Computed properties of Pb5Ge2Si5 (P3m1)

Pb5Ge2Si5 was modelled from Sn5Ge2Si5 (P3m1; itself made from Si by substitution) by replacing Sn by Pb.

How was it computed?
LDA: plane-wave DFT (GPAW), gave the structure
PET-OMat-S: machine-learned potential, relaxed for itself

Computing times, on virtual CPUs of a shared server
Method | k-points | One run
LDA (GPAW) | 9×9×2 | 2 min on 6 CPUs
PET-OMat-S | n/a | under 1 s on 1 CPU
One run is the wall time to compute the 12-atom cell from scratch, at fixed geometry with those k-points, plus any analysis of its bands, orbitals and charges, which differs between methods.

An atom moved by 0.9 Å as the cell relaxed, so its bonds may not be those that it was built with. The cell's proportions changed by 29% as it relaxed. A machine-learned potential finds that this structure, once disturbed, distorts and gains at least 50 meV per atom. The density of states is a broadened average over interpolated bands, and can be 20% or more from the value at the Fermi level itself.

Where are the atoms?
The crystal is trigonal (P3m1). Its primitive cell in extended XYZ format, in Å:
12
Lattice="3.8224 0 0 -1.9112 3.3103 0 0 0 24.6287" pbc="T T T"
Si 0 0 2.817
Si 1.911 1.103 2.048
Si 0 2.207 6.047
Si 0 2.207 20.217
Si 0 0 19.478
Ge 0 0 5.217
Ge 1.911 1.103 24.303
Pb 1.911 1.103 11.107
Pb 0 2.207 8.766
Pb 0 0 16.727
Pb 1.911 1.103 14.32
Pb 0 2.207 22.883

What is known of its stability?
At 0 K, PET-OMat-S finds it unstable, with imaginary vibration in a supercell of 48 atoms (down to 39i cm⁻¹). In LDA it is unstable against its elements.

What does the calculation predict?
Formation energy (eV/atom): LDA gives 0.236, PET-OMat-S gives 0.223
Volume per atom (Å³): LDA gives 25.97, PET-OMat-S gives 27.84
Density of states within 0.4 eV of E_F (states/eV per atom): LDA gives 0.34

It has no band gap in LDA.